Relaxed structures: InBSb2

Biaxial strain was applied to InBSb2 in the (100) plane. Positive strain is tensile. Indices refer to the conventional cell of the ordered crystal (P-4m2). The atoms and the rest of the lattice relaxed, so that the only stress is the imposed one.

InBSb2 (P-4m2), +1% biaxial strain in the (100) plane, relaxed in PBEsol (VASP):
{"group": "Pmm2", "cell": {"a": 4.015, "b": 4.098, "c": 6.235}, "sites": [["B", "1d", 0.5, 0.5, 0.4992], ["In", "1a", 0, 0, 0.9977], ["Sb", "1b", 0, 0.5, 0.6992], ["Sb", "1c", 0.5, 0, 0.3039]]}

InBSb2 (P-4m2), +2% biaxial strain in the (100) plane, relaxed in PBEsol (VASP):
{"group": "Pmm2", "cell": {"a": 3.972, "b": 4.138, "c": 6.297}, "sites": [["B", "1d", 0.5, 0.5, 0.4985], ["In", "1a", 0, 0, 0.9953], ["Sb", "1b", 0, 0.5, 0.7001], ["Sb", "1c", 0.5, 0, 0.306]]}

InBSb2 (P-4m2), +3% biaxial strain in the (100) plane, relaxed in PBEsol (VASP):
{"group": "Pmm2", "cell": {"a": 3.906, "b": 4.179, "c": 6.359}, "sites": [["B", "1d", 0.5, 0.5, 0.4979], ["In", "1a", 0, 0, 0.9917], ["Sb", "1b", 0, 0.5, 0.7006], ["Sb", "1c", 0.5, 0, 0.3099]]}

InBSb2 (P-4m2), +3% biaxial strain in the (100) plane, other dimensions held, relaxed in PBEsol (VASP):
{"group": "Pmm2", "cell": {"a": 4.057, "b": 4.179, "c": 6.359}, "sites": [["B", "1d", 0.5, 0.5, 0.4993], ["In", "1a", 0, 0, 0.9966], ["Sb", "1b", 0, 0.5, 0.6998], ["Sb", "1c", 0.5, 0, 0.3043]]}
